Monoclinic ScIn2AlO6 from first principles

The starting structure is that of Al2O3 (C2/m), with 1/2 of the Al replaced by In and 1/4 of the Al replaced by Sc in one ordered arrangement.

PBE: plane-wave DFT (VASP), gave the structure
MACE-MPA-0: machine-learned potential, relaxed for itself

Computing times, on virtual CPUs of a shared server
Method | k-points | One run
PBE (VASP) | 7×4×7 | 3.5 min on 2 CPUs
MACE-MPA-0 | n/a | under 1 s on 1 CPU
One run is the wall time to compute the 10-atom cell from scratch, at fixed geometry with those k-points, plus any analysis of its bands, orbitals and charges, which differs between methods.

data_ScIn2AlO6
_symmetry_space_group_name_H-M 'Cm'
_symmetry_Int_Tables_number 8
_cell_length_a 13.113
_cell_length_b 3.272
_cell_length_c 6.249
_cell_angle_alpha 90
_cell_angle_beta 102.44
_cell_angle_gamma 90
loop_
_atom_site_label
_atom_site_fract_x
_atom_site_fract_y
_atom_site_fract_z
O1 0.1594 0 0.1333
O2 0.8427 0 0.9155
O3 0.4795 0 0.2391
O4 0.5078 0 0.7216
O5 0.8299 0 0.4146
O6 0.1771 0 0.5589
Al1 0.9079 0 0.2034
Sc1 0.6518 0 0.3233
In1 0.0981 0 0.8096
In2 0.3458 0 0.6807

Sc has 6 O at 2.04 to 2.28 Å; Al has 4 O at 1.82 to 1.88 Å.

Band gap (eV): PBE gives 2.10
Formation energy (eV/atom): PBE gives −2.319, MACE-MPA-0 gives −2.470
Volume per atom (Å³): PBE gives 13.09, MACE-MPA-0 gives 13.07
Bulk modulus (GPa): MACE-MPA-0 gives 120
Harmonic-mean electron mass (m_e): PBE gives 0.308

In PBE the gap is nearly direct; the valence edge is mainly O p; the conduction edge is mainly In s and O s.

At 0 K, MACE-MPA-0 finds no imaginary vibration in a supercell of 20 atoms.